Relaxed structures: NaGaTe2

In NaGaTe2, every Te atom was replaced by S or Se. Each began in the structure of NaGaTe2, and the atoms and the lattice relaxed within its symmetry.

NaGaTe2 (I4/mcm), relaxed in LDA (Quantum ESPRESSO):
{"group": "I4/mcm", "cell": {"a": 7.977, "c": 6.67}, "sites": [["Ga", "4b", 0, 0.5, 0.25], ["Na", "4a", 0, 0, 0.25], ["Te", "8h", 0.18, 0.32, 0.5]]}

NaGaTe2 (I4/mcm), relaxed in r2SCAN (GPAW):
{"group": "I4/mcm", "cell": {"a": 8.23, "c": 6.838}, "sites": [["Ga", "4b", 0, 0.5, 0.25], ["Na", "4a", 0, 0, 0.25], ["Te", "8h", 0.1735, 0.3265, 0.5]]}

NaGaS2 (I4/mcm), relaxed in r2SCAN (GPAW):
{"group": "I4/mcm", "cell": {"a": 7.256, "c": 6.129}, "sites": [["Ga", "4b", 0, 0.5, 0.25], ["Na", "4a", 0, 0, 0.25], ["S", "8h", 0.1684, 0.3316, 0.5]]}

NaGaSe2 (I4/mcm), relaxed in LDA (Quantum ESPRESSO):
{"group": "I4/mcm", "cell": {"a": 7.393, "c": 6.26}, "sites": [["Ga", "4b", 0, 0.5, 0.25], ["Na", "4a", 0, 0, 0.25], ["Se", "8h", 0.1757, 0.3243, 0.5]]}

NaGaSe2 (I4/mcm), held on the lattice of NaGaTe2, relaxed in PBEsol (GPAW):
{"group": "I4/mcm", "cell": {"a": 8.086, "c": 6.744}, "sites": [["Ga", "4b", 0, 0.5, 0.25], ["Na", "4a", 0, 0, 0.25], ["Se", "8h", 0.1596, 0.3404, 0.5]]}

NaGaSe2 (I4/mcm), held on the lattice of NaGaTe2, relaxed in r2SCAN (GPAW):
{"group": "I4/mcm", "cell": {"a": 8.23, "c": 6.838}, "sites": [["Ga", "4b", 0, 0.5, 0.25], ["Na", "4a", 0, 0, 0.25], ["Se", "8h", 0.1552, 0.3448, 0.5]]}
